Relaxed structures: Ta4V3Rh

In Ta4V3Rh, one V atom in 12 (site 3 of 3) was replaced by Ti, Fe or Mo. All runs used one cell of 32 atoms, in which the atoms and the lattice relaxed.

Ta4V3Rh (P4/mmm), relaxed in r2SCAN+rVV10:
{"group": "P4/mmm", "cell": {"a": 4.43, "c": 6.303}, "sites": [["Rh", "1d", 0.5, 0.5, 0.5], ["Ta", "4i", 0, 0.5, 0.2471], ["V", "1a", 0, 0, 0], ["V", "1b", 0, 0, 0.5], ["V", "1c", 0.5, 0.5, 0]]}

Ta4V3Rh (P4/mmm), relaxed in HSE06:
{"group": "P4/mmm", "cell": {"a": 4.433, "c": 6.31}, "sites": [["Rh", "1d", 0.5, 0.5, 0.5], ["Ta", "4i", 0, 0.5, 0.2473], ["V", "1a", 0, 0, 0], ["V", "1b", 0, 0, 0.5], ["V", "1c", 0.5, 0.5, 0]]}

Ti substituting for V (site 3 of 3) in Ta4V3Rh (P4/mmm), 1 in 12, relaxed in r2SCAN:
{"group": "I4/mmm", "cell": {"a": 8.896, "c": 12.687}, "sites": [["Rh", "4d", 0, 0.5, 0.25], ["Rh", "4e", 0, 0, 0.2497], ["Ta", "16n", 0, 0.249, 0.3773], ["Ta", "16n", 0, 0.2532, 0.1257], ["Ti", "2a", 0, 0, 0], ["V", "2b", 0, 0, 0.5], ["V", "4c", 0, 0.5, 0], ["V", "8f", 0.25, 0.25, 0.25], ["V", "8h", 0.2471, 0.2471, 0]]}

Ti substituting for V (site 3 of 3) in Ta4V3Rh (P4/mmm), 1 in 12, relaxed in PBEsol:
{"group": "I4/mmm", "cell": {"a": 8.838, "c": 12.594}, "sites": [["Rh", "4d", 0, 0.5, 0.25], ["Rh", "4e", 0, 0, 0.2504], ["Ta", "16n", 0, 0.249, 0.1228], ["Ta", "16n", 0, 0.2529, 0.3749], ["Ti", "2b", 0, 0, 0.5], ["V", "2a", 0, 0, 0], ["V", "4c", 0, 0.5, 0], ["V", "8f", 0.25, 0.25, 0.25], ["V", "8h", 0.248, 0.248, 0.5]]}

Ti substituting for V (site 3 of 3) in Ta4V3Rh (P4/mmm), 1 in 12, relaxed in r2SCAN+rVV10:
{"group": "I4/mmm", "cell": {"a": 8.87, "c": 12.653}, "sites": [["Rh", "4d", 0, 0.5, 0.25], ["Rh", "4e", 0, 0, 0.2503], ["Ta", "16n", 0, 0.249, 0.1228], ["Ta", "16n", 0, 0.2531, 0.3743], ["Ti", "2b", 0, 0, 0.5], ["V", "2a", 0, 0, 0], ["V", "4c", 0, 0.5, 0], ["V", "8f", 0.25, 0.25, 0.25], ["V", "8h", 0.2472, 0.2472, 0.5]]}

Ti substituting for V (site 3 of 3) in Ta4V3Rh (P4/mmm), 1 in 12, relaxed in HSE06:
{"group": "I4/mmm", "cell": {"a": 8.875, "c": 12.682}, "sites": [["Rh", "4d", 0, 0.5, 0.25], ["Rh", "4e", 0, 0, 0.25], ["Ta", "16n", 0, 0.2494, 0.3776], ["Ta", "16n", 0, 0.2534, 0.1266], ["Ti", "2a", 0, 0, 0], ["V", "2b", 0, 0, 0.5], ["V", "4c", 0, 0.5, 0], ["V", "8f", 0.25, 0.25, 0.25], ["V", "8h", 0.2439, 0.2439, 0]]}

Fe substituting for V (site 3 of 3) in Ta4V3Rh (P4/mmm), 1 in 12, relaxed in r2SCAN:
{"group": "I4/mmm", "cell": {"a": 8.872, "c": 12.585}, "sites": [["Fe", "2b", 0, 0, 0.5], ["Rh", "4d", 0, 0.5, 0.25], ["Rh", "4e", 0, 0, 0.2501], ["Ta", "16n", 0, 0.2478, 0.3776], ["Ta", "16n", 0, 0.251, 0.1238], ["V", "2a", 0, 0, 0], ["V", "4c", 0, 0.5, 0], ["V", "8f", 0.25, 0.25, 0.25], ["V", "8h", 0.2487, 0.2487, 0]]}

Fe substituting for V (site 3 of 3) in Ta4V3Rh (P4/mmm), 1 in 12, relaxed in PBEsol:
{"group": "I4/mmm", "cell": {"a": 8.812, "c": 12.511}, "sites": [["Fe", "2b", 0, 0, 0.5], ["Rh", "4d", 0, 0.5, 0.25], ["Rh", "4e", 0, 0, 0.2496], ["Ta", "16n", 0, 0.2478, 0.3776], ["Ta", "16n", 0, 0.251, 0.1236], ["V", "2a", 0, 0, 0], ["V", "4c", 0, 0.5, 0], ["V", "8f", 0.25, 0.25, 0.25], ["V", "8h", 0.249, 0.249, 0]]}

Fe substituting for V (site 3 of 3) in Ta4V3Rh (P4/mmm), 1 in 12, relaxed in r2SCAN+rVV10:
{"group": "I4/mmm", "cell": {"a": 8.846, "c": 12.552}, "sites": [["Fe", "2b", 0, 0, 0.5], ["Rh", "4d", 0, 0.5, 0.25], ["Rh", "4e", 0, 0, 0.2501], ["Ta", "16n", 0, 0.2478, 0.3776], ["Ta", "16n", 0, 0.251, 0.1238], ["V", "2a", 0, 0, 0], ["V", "4c", 0, 0.5, 0], ["V", "8f", 0.25, 0.25, 0.25], ["V", "8h", 0.2488, 0.2488, 0]]}

Fe substituting for V (site 3 of 3) in Ta4V3Rh (P4/mmm), 1 in 12, relaxed in HSE06:
{"group": "I4/mmm", "cell": {"a": 8.859, "c": 12.556}, "sites": [["Fe", "2b", 0, 0, 0.5], ["Rh", "4d", 0, 0.5, 0.25], ["Rh", "4e", 0, 0, 0.2511], ["Ta", "16n", 0, 0.2483, 0.3775], ["Ta", "16n", 0, 0.2508, 0.1239], ["V", "2a", 0, 0, 0], ["V", "4c", 0, 0.5, 0], ["V", "8f", 0.25, 0.25, 0.25], ["V", "8h", 0.248, 0.248, 0]]}

Mo substituting for V (site 3 of 3) in Ta4V3Rh (P4/mmm), 1 in 12, relaxed in r2SCAN:
{"group": "I4/mmm", "cell": {"a": 8.907, "c": 12.636}, "sites": [["Mo", "2b", 0, 0, 0.5], ["Rh", "4d", 0, 0.5, 0.25], ["Rh", "4e", 0, 0, 0.2493], ["Ta", "16n", 0, 0.2497, 0.1238], ["Ta", "16n", 0, 0.2511, 0.3764], ["V", "2a", 0, 0, 0], ["V", "4c", 0, 0.5, 0], ["V", "8f", 0.25, 0.25, 0.25], ["V", "8h", 0.2471, 0.2471, 0]]}

Mo substituting for V (site 3 of 3) in Ta4V3Rh (P4/mmm), 1 in 12, relaxed in PBEsol:
{"group": "I4/mmm", "cell": {"a": 8.85, "c": 12.551}, "sites": [["Mo", "2b", 0, 0, 0.5], ["Rh", "4d", 0, 0.5, 0.25], ["Rh", "4e", 0, 0, 0.2494], ["Ta", "16n", 0, 0.2497, 0.1235], ["Ta", "16n", 0, 0.2511, 0.3764], ["V", "2a", 0, 0, 0], ["V", "4c", 0, 0.5, 0], ["V", "8f", 0.25, 0.25, 0.25], ["V", "8h", 0.2476, 0.2476, 0]]}

Mo substituting for V (site 3 of 3) in Ta4V3Rh (P4/mmm), 1 in 12, relaxed in r2SCAN+rVV10:
{"group": "I4/mmm", "cell": {"a": 8.881, "c": 12.602}, "sites": [["Mo", "2b", 0, 0, 0.5], ["Rh", "4d", 0, 0.5, 0.25], ["Rh", "4e", 0, 0, 0.2493], ["Ta", "16n", 0, 0.2497, 0.1238], ["Ta", "16n", 0, 0.2511, 0.3763], ["V", "2a", 0, 0, 0], ["V", "4c", 0, 0.5, 0], ["V", "8f", 0.25, 0.25, 0.25], ["V", "8h", 0.2472, 0.2472, 0]]}

Mo substituting for V (site 3 of 3) in Ta4V3Rh (P4/mmm), 1 in 12, relaxed in HSE06:
{"group": "I4/mmm", "cell": {"a": 8.888, "c": 12.613}, "sites": [["Mo", "2b", 0, 0, 0.5], ["Rh", "4d", 0, 0.5, 0.25], ["Rh", "4e", 0, 0, 0.2494], ["Ta", "16n", 0, 0.2495, 0.1239], ["Ta", "16n", 0, 0.2514, 0.3763], ["V", "2a", 0, 0, 0], ["V", "4c", 0, 0.5, 0], ["V", "8f", 0.25, 0.25, 0.25], ["V", "8h", 0.2462, 0.2462, 0]]}
